Relaxed structures: In5Ga2Sb7

In In5Ga2Sb7, every Ga atom was replaced by Al or Au. Each began in the structure of In5Ga2Sb7, and the atoms and the lattice relaxed within its symmetry.

In5Ga2Sb7 (R3m), relaxed in PBE (CP2K):
{"group": "R3m", "cell": {"a": 4.629, "c": 79.315}, "sites": [["Ga", "3a", 0, 0, 0.1446], ["Ga", "3a", 0, 0, 0.8555], ["In", "3a", 0, 0, 0.2843], ["In", "3a", 0, 0, 0.4312], ["In", "3a", 0, 0, 0.5687], ["In", "3a", 0, 0, 0.7156], ["In", "3a", 0, 0, 0], ["Sb", "3a", 0, 0, 0.1104], ["Sb", "3a", 0, 0, 0.2481], ["Sb", "3a", 0, 0, 0.3949], ["Sb", "3a", 0, 0, 0.5324], ["Sb", "3a", 0, 0, 0.6793], ["Sb", "3a", 0, 0, 0.8213], ["Sb", "3a", 0, 0, 0.9637]]}

In5Al2Sb7 (R3m), relaxed in PBEsol (VASP):
{"group": "R3m", "cell": {"a": 4.54, "c": 77.851}, "sites": [["Al", "3a", 0, 0, 0.1444], ["Al", "3a", 0, 0, 0.8558], ["In", "3a", 0, 0, 0.2845], ["In", "3a", 0, 0, 0.4308], ["In", "3a", 0, 0, 0.569], ["In", "3a", 0, 0, 0.7154], ["In", "3a", 0, 0, 0], ["Sb", "3a", 0, 0, 0.1101], ["Sb", "3a", 0, 0, 0.2483], ["Sb", "3a", 0, 0, 0.3947], ["Sb", "3a", 0, 0, 0.5327], ["Sb", "3a", 0, 0, 0.6792], ["Sb", "3a", 0, 0, 0.8213], ["Sb", "3a", 0, 0, 0.9638]]}

In5Al2Sb7 (R3m), relaxed in PBE (CP2K):
{"group": "R3m", "cell": {"a": 4.622, "c": 79.337}, "sites": [["Al", "3a", 0, 0, 0.1445], ["Al", "3a", 0, 0, 0.8556], ["In", "3a", 0, 0, 0], ["In", "3a", 0, 0, 0.2844], ["In", "3a", 0, 0, 0.4312], ["In", "3a", 0, 0, 0.5689], ["In", "3a", 0, 0, 0.7156], ["Sb", "3a", 0, 0, 0.0363], ["Sb", "3a", 0, 0, 0.1787], ["Sb", "3a", 0, 0, 0.3207], ["Sb", "3a", 0, 0, 0.4676], ["Sb", "3a", 0, 0, 0.6051], ["Sb", "3a", 0, 0, 0.7518], ["Sb", "3a", 0, 0, 0.8896]]}

In5Au2Sb7 (R3m), relaxed in PBE (CP2K):
{"group": "R3m", "cell": {"a": 4.649, "c": 78.018}, "sites": [["Au", "3a", 0, 0, 0.147], ["Au", "3a", 0, 0, 0.8577], ["In", "3a", 0, 0, 0.2832], ["In", "3a", 0, 0, 0.4324], ["In", "3a", 0, 0, 0.5666], ["In", "3a", 0, 0, 0.7159], ["In", "3a", 0, 0, 0.9996], ["Sb", "3a", 0, 0, 0.1122], ["Sb", "3a", 0, 0, 0.2464], ["Sb", "3a", 0, 0, 0.3954], ["Sb", "3a", 0, 0, 0.5296], ["Sb", "3a", 0, 0, 0.679], ["Sb", "3a", 0, 0, 0.8223], ["Sb", "3a", 0, 0, 0.9627]]}

In5Au2Sb7 (R3m), held on the lattice of In5Ga2Sb7, relaxed in PBEsol (VASP):
{"group": "R3m", "cell": {"a": 4.534, "c": 77.687}, "sites": [["Au", "3a", 0, 0, 0.147], ["Au", "3a", 0, 0, 0.8573], ["In", "3a", 0, 0, 0.2829], ["In", "3a", 0, 0, 0.4324], ["In", "3a", 0, 0, 0.5663], ["In", "3a", 0, 0, 0.7158], ["In", "3a", 0, 0, 0.9994], ["Sb", "3a", 0, 0, 0.1127], ["Sb", "3a", 0, 0, 0.2464], ["Sb", "3a", 0, 0, 0.3957], ["Sb", "3a", 0, 0, 0.5295], ["Sb", "3a", 0, 0, 0.6792], ["Sb", "3a", 0, 0, 0.8225], ["Sb", "3a", 0, 0, 0.9628]]}

In5Au2Sb7 (R3m), held on the lattice of In5Ga2Sb7, relaxed in PBE (CP2K):
{"group": "R3m", "cell": {"a": 4.629, "c": 79.319}, "sites": [["Au", "3a", 0, 0, 0.1427], ["Au", "3a", 0, 0, 0.8534], ["In", "3a", 0, 0, 0.0006], ["In", "3a", 0, 0, 0.2843], ["In", "3a", 0, 0, 0.4333], ["In", "3a", 0, 0, 0.5679], ["In", "3a", 0, 0, 0.7168], ["Sb", "3a", 0, 0, 0.0371], ["Sb", "3a", 0, 0, 0.1777], ["Sb", "3a", 0, 0, 0.3208], ["Sb", "3a", 0, 0, 0.47], ["Sb", "3a", 0, 0, 0.6045], ["Sb", "3a", 0, 0, 0.7533], ["Sb", "3a", 0, 0, 0.8877]]}
